Relaxed structures: Hf2SnS3Se3

In Hf2SnS3Se3, every Hf atom was replaced by Ti, Ge, Zr or Mo. Each began in the structure of Hf2SnS3Se3, and the atoms and the lattice relaxed within its symmetry.

Hf2SnS3Se3 (P3m1), relaxed in rev-vdW-DF2 (VASP):
{"group": "P3m1", "cell": {"a": 3.698, "c": 18.025}, "sites": [["Hf", "1a", 0, 0, 0.324], ["Hf", "1a", 0, 0, 0.6691], ["S", "1b", "1/3", "2/3", 0.0846], ["S", "1c", "2/3", "1/3", 0.247], ["S", "1c", "2/3", "1/3", 0.9204], ["Se", "1b", "1/3", "2/3", 0.414], ["Se", "1b", "1/3", "2/3", 0.7578], ["Se", "1c", "2/3", "1/3", 0.5805], ["Sn", "1a", 0, 0, 0.0026]]}

Ti2SnS3Se3 (P3m1), relaxed in rev-vdW-DF2 (VASP):
{"group": "P3m1", "cell": {"a": 3.563, "c": 17.776}, "sites": [["S", "1b", "1/3", "2/3", 0.0895], ["S", "1c", "2/3", "1/3", 0.2525], ["S", "1c", "2/3", "1/3", 0.9177], ["Se", "1b", "1/3", "2/3", 0.4145], ["Se", "1b", "1/3", "2/3", 0.7517], ["Se", "1c", "2/3", "1/3", 0.5794], ["Sn", "1a", 0, 0, 0.0037], ["Ti", "1a", 0, 0, 0.3255], ["Ti", "1a", 0, 0, 0.6655]]}

Ge2SnS3Se3 (P3m1), relaxed in rev-vdW-DF2 (VASP):
{"group": "P3m1", "cell": {"a": 3.613, "c": 17.9}, "sites": [["Ge", "1a", 0, 0, 0.3269], ["Ge", "1a", 0, 0, 0.6658], ["S", "1b", "1/3", "2/3", 0.0888], ["S", "1c", "2/3", "1/3", 0.2506], ["S", "1c", "2/3", "1/3", 0.9201], ["Se", "1b", "1/3", "2/3", 0.4116], ["Se", "1b", "1/3", "2/3", 0.7511], ["Se", "1c", "2/3", "1/3", 0.5803], ["Sn", "1a", 0, 0, 0.0047]]}

Zr2SnS3Se3 (P3m1), relaxed in r2SCAN+rVV10 (VASP):
{"group": "P3m1", "cell": {"a": 3.729, "c": 18.115}, "sites": [["S", "1b", "1/3", "2/3", 0.0823], ["S", "1c", "2/3", "1/3", 0.2467], ["S", "1c", "2/3", "1/3", 0.9231], ["Se", "1b", "1/3", "2/3", 0.4131], ["Se", "1b", "1/3", "2/3", 0.7577], ["Se", "1c", "2/3", "1/3", 0.5814], ["Sn", "1a", 0, 0, 0.0027], ["Zr", "1a", 0, 0, 0.3235], ["Zr", "1a", 0, 0, 0.6695]]}

Zr2SnS3Se3 (P3m1), relaxed in rev-vdW-DF2 (VASP):
{"group": "P3m1", "cell": {"a": 3.72, "c": 17.943}, "sites": [["S", "1b", "1/3", "2/3", 0.0845], ["S", "1c", "2/3", "1/3", 0.2457], ["S", "1c", "2/3", "1/3", 0.9203], ["Se", "1b", "1/3", "2/3", 0.4153], ["Se", "1b", "1/3", "2/3", 0.7594], ["Se", "1c", "2/3", "1/3", 0.5794], ["Sn", "1a", 0, 0, 0.0024], ["Zr", "1a", 0, 0, 0.3237], ["Zr", "1a", 0, 0, 0.6694]]}

Mo2SnS3Se3 (P3m1), unstable to distortion according to a learned potential, relaxed in rev-vdW-DF2 (VASP) (doubtful: two programs disagree under rev-vdW-DF2):
{"group": "P3m1", "cell": {"a": 3.453, "c": 18.009}, "sites": [["Mo", "1a", 0, 0, 0.3251], ["Mo", "1a", 0, 0, 0.6656], ["S", "1b", "1/3", "2/3", 0.0917], ["S", "1c", "2/3", "1/3", 0.2468], ["S", "1c", "2/3", "1/3", 0.9178], ["Se", "1b", "1/3", "2/3", 0.4168], ["Se", "1b", "1/3", "2/3", 0.7561], ["Se", "1c", "2/3", "1/3", 0.5751], ["Sn", "1a", 0, 0, 0.005]]}

Ti2SnS3Se3 (P3m1), held on the lattice of Hf2SnS3Se3, relaxed in r2SCAN+rVV10 (VASP):
{"group": "P3m1", "cell": {"a": 3.7, "c": 18.177}, "sites": [["S", "1b", "1/3", "2/3", 0.0836], ["S", "1c", "2/3", "1/3", 0.2583], ["S", "1c", "2/3", "1/3", 0.9233], ["Se", "1b", "1/3", "2/3", 0.4095], ["Se", "1b", "1/3", "2/3", 0.7459], ["Se", "1c", "2/3", "1/3", 0.5847], ["Sn", "1a", 0, 0, 0.0034], ["Ti", "1a", 0, 0, 0.3261], ["Ti", "1a", 0, 0, 0.6652]]}

Ti2SnS3Se3 (P3m1), held on the lattice of Hf2SnS3Se3, relaxed in rev-vdW-DF2 (VASP):
{"group": "P3m1", "cell": {"a": 3.699, "c": 18.019}, "sites": [["S", "1b", "1/3", "2/3", 0.0856], ["S", "1c", "2/3", "1/3", 0.2582], ["S", "1c", "2/3", "1/3", 0.9206], ["Se", "1b", "1/3", "2/3", 0.4119], ["Se", "1b", "1/3", "2/3", 0.747], ["Se", "1c", "2/3", "1/3", 0.5825], ["Sn", "1a", 0, 0, 0.0032], ["Ti", "1a", 0, 0, 0.3263], ["Ti", "1a", 0, 0, 0.6647]]}
